Relaxed structures: ErBi2O4I

One point defect at a time was put into ErBi2O4I: Bi-on-Er antisite; I-on-Bi antisite. The perfect cell has 32 atoms. Its lattice was held, and the atoms relaxed.

ErBi2O4I (P4/mmm), spin-polarized, relaxed in PBEsol:
{"group": "P4/mmm", "cell": {"a": 3.877, "c": 9.516}, "sites": [["Bi", "2h", 0.5, 0.5, 0.2593], ["Er", "1a", 0, 0, 0], ["I", "1b", 0, 0, 0.5], ["O", "4i", 0, 0.5, 0.1427]]}

ErBi2O4I (P4/mmm), spin-polarized, relaxed in r2SCAN:
{"group": "P4/mmm", "cell": {"a": 3.896, "c": 9.685}, "sites": [["Bi", "2h", 0.5, 0.5, 0.2542], ["Er", "1a", 0, 0, 0], ["I", "1b", 0, 0, 0.5], ["O", "4i", 0, 0.5, 0.1408]]}

A neutral I-on-Bi antisite in ErBi2O4I (P4/mmm), 32-atom cell, spin-polarized, relaxed in PBEsol:
{"group": "I4mm", "cell": {"a": 7.754, "c": 19.033}, "sites": [["Bi", "2a", 0, 0, 0.1225], ["Bi", "2a", 0, 0, 0.617], ["Bi", "2a", 0, 0, 0.8819], ["Bi", "4b", 0, 0.5, 0.1205], ["Bi", "4b", 0, 0.5, 0.3863], ["Er", "8c", 0.2435, 0.2435, 0.7487], ["I", "2a", 0, 0, 0.3397], ["I", "8c", 0.2492, 0.2492, 0.5028], ["O", "8d", 0, 0.2471, 0.6784], ["O", "8d", 0, 0.2498, 0.8234], ["O", "8d", 0, 0.2523, 0.1804], ["O", "8d", 0, 0.2647, 0.3226]]}

A neutral I-on-Bi antisite in ErBi2O4I (P4/mmm), 32-atom cell, spin-polarized, relaxed in r2SCAN:
{"group": "I4mm", "cell": {"a": 7.792, "c": 19.371}, "sites": [["Bi", "2a", 0, 0, 0.1251], ["Bi", "2a", 0, 0, 0.6195], ["Bi", "2a", 0, 0, 0.8792], ["Bi", "4b", 0, 0.5, 0.1229], ["Bi", "4b", 0, 0.5, 0.3833], ["Er", "8c", 0.2433, 0.2433, 0.7486], ["I", "2a", 0, 0, 0.338], ["I", "8c", 0.2493, 0.2493, 0.5032], ["O", "8d", 0, 0.2471, 0.6794], ["O", "8d", 0, 0.2495, 0.8223], ["O", "8d", 0, 0.2527, 0.1813], ["O", "8d", 0, 0.2643, 0.3216]]}
